Relaxed structures: Sr3Pd4Sb4

One point defect at a time was put into Sr3Pd4Sb4: Sr-on-Sb antisite (3-fold site); Sr interstitial. The perfect cell has 33 atoms. Its lattice was held, and the atoms relaxed.

A neutral Sr-on-Sb antisite (3-fold site) in Sr3Pd4Sb4 (Pmmm), 33-atom cell, relaxed in r2SCAN:
33
Lattice="4.5116 4.6317 0 -9.0233 4.6317 0 0 0 13.4346" pbc="T T T"
Sb -1.683 2.366 1.35
Sb -2.829 6.898 1.35
Sr 2.256 2.316 1.711
Pd -2.256 4.632 2.49
Pd -6.721 4.332 2.68
Pd 2.209 4.932 2.68
Sr -4.512 2.316 3.994
Sr -0.146 2.279 4.448
Sr -4.366 6.985 4.448
Sb 2.196 4.537 5.209
Sb -2.256 4.632 5.161
Sb -6.708 4.727 5.209
Pd 0 0 6.732
Pd -2.347 2.313 6.721
Pd -4.496 4.592 6.73
Pd -0.015 4.671 6.73
Pd -2.165 6.951 6.721
Pd 2.256 2.316 6.791
Sb -2.256 4.632 8.22
Sb -6.772 4.599 8.251
Sb 2.261 4.664 8.251
Sr -4.512 2.316 9.357
Sr 0.04 2.34 9.385
Sr -4.552 6.924 9.385
Pd -6.757 4.638 10.818
Pd -2.256 4.632 10.794
Pd 2.245 4.626 10.818
Sb -2.269 2.327 11.916
Sb -2.242 6.936 11.916
Sb 2.256 2.316 12.04
Sr 0 0 13.022
Sr -4.501 4.45 13.246
Sr -0.01 4.814 13.246

A neutral Sr-on-Sb antisite (3-fold site) in Sr3Pd4Sb4 (Pmmm), 33-atom cell, relaxed in PBEsol:
33
Lattice="4.4371 4.5891 0 -8.8741 4.5891 0 0 0 13.3567" pbc="T T T"
Sb -1.636 2.344 1.348
Sb -2.801 6.834 1.348
Sr 2.219 2.295 1.682
Pd -2.219 4.589 2.481
Pd -6.588 4.305 2.653
Pd 2.151 4.873 2.653
Sr -4.437 2.295 3.977
Sr -0.128 2.263 4.405
Sr -4.309 6.915 4.405
Sb -2.219 4.589 5.124
Sb 2.169 4.505 5.176
Sb -6.606 4.673 5.176
Pd 0 0 6.691
Pd -2.314 2.293 6.681
Pd -4.423 4.543 6.689
Pd -0.014 4.635 6.689
Pd -2.123 6.885 6.681
Pd 2.219 2.295 6.751
Sb -6.66 4.557 8.207
Sb -2.219 4.589 8.182
Sb 2.223 4.621 8.207
Sr -4.437 2.295 9.301
Sr 0.033 2.318 9.318
Sr -4.47 6.861 9.318
Pd -2.219 4.589 10.74
Pd -6.641 4.593 10.758
Pd 2.204 4.586 10.758
Sb -2.239 2.307 11.858
Sb -2.198 6.871 11.858
Sb 2.219 2.295 11.955
Sr 0 0 12.961
Sr -4.435 4.407 13.197
Sr -0.002 4.771 13.197

A neutral Sr interstitial in Sr3Pd4Sb4 (Pmmm), 33-atom cell, relaxed in r2SCAN (doubtful: the result may have an error that comes from the set-up or the analysis):
{"group": "P2/m", "cell": {"a": 6.466, "b": 13.435, "c": 10.143, "beta": 107.08}, "sites": [["Pd", "1a", 0, 0, 0], ["Pd", "1d", 0.5, 0, 0], ["Pd", "2k", 0, 0.3117, 0.5], ["Pd", "2m", 0.1081, 0, 0.2973], ["Pd", "2m", 0.3109, 0, 0.7079], ["Pd", "4o", 0.3346, 0.3113, 0.166], ["Sb", "2i", 0, 0.3939, 0], ["Sb", "2k", 0, 0.1171, 0.5], ["Sb", "4o", 0.3222, 0.3949, 0.6767], ["Sb", "4o", 0.3325, 0.1171, 0.1657], ["Sr", "1e", 0.5, 0.5, 0], ["Sr", "1g", 0.5, 0, 0.5], ["Sr", "2l", 0.5, 0.2391, 0.5], ["Sr", "2n", 0.1736, 0.5, 0.3333], ["Sr", "4o", 0.1674, 0.2028, 0.8379]]}

A neutral Sr interstitial in Sr3Pd4Sb4 (Pmmm), 33-atom cell, relaxed in PBEsol (doubtful: the result may have an error that comes from the set-up or the analysis):
{"group": "P2/m", "cell": {"a": 6.383, "b": 13.357, "c": 9.991, "beta": 106.69}, "sites": [["Pd", "1a", 0, 0, 0], ["Pd", "1d", 0.5, 0, 0], ["Pd", "2k", 0, 0.3113, 0.5], ["Pd", "2m", 0.1079, 0, 0.2969], ["Pd", "2m", 0.3109, 0, 0.7091], ["Pd", "4o", 0.3349, 0.3116, 0.166], ["Sb", "2i", 0, 0.3944, 0], ["Sb", "2k", 0, 0.1171, 0.5], ["Sb", "4o", 0.3192, 0.395, 0.6791], ["Sb", "4o", 0.3331, 0.1178, 0.1663], ["Sr", "1e", 0.5, 0.5, 0], ["Sr", "1g", 0.5, 0, 0.5], ["Sr", "2l", 0.5, 0.2393, 0.5], ["Sr", "2n", 0.1774, 0.5, 0.3348], ["Sr", "4o", 0.1668, 0.202, 0.8383]]}
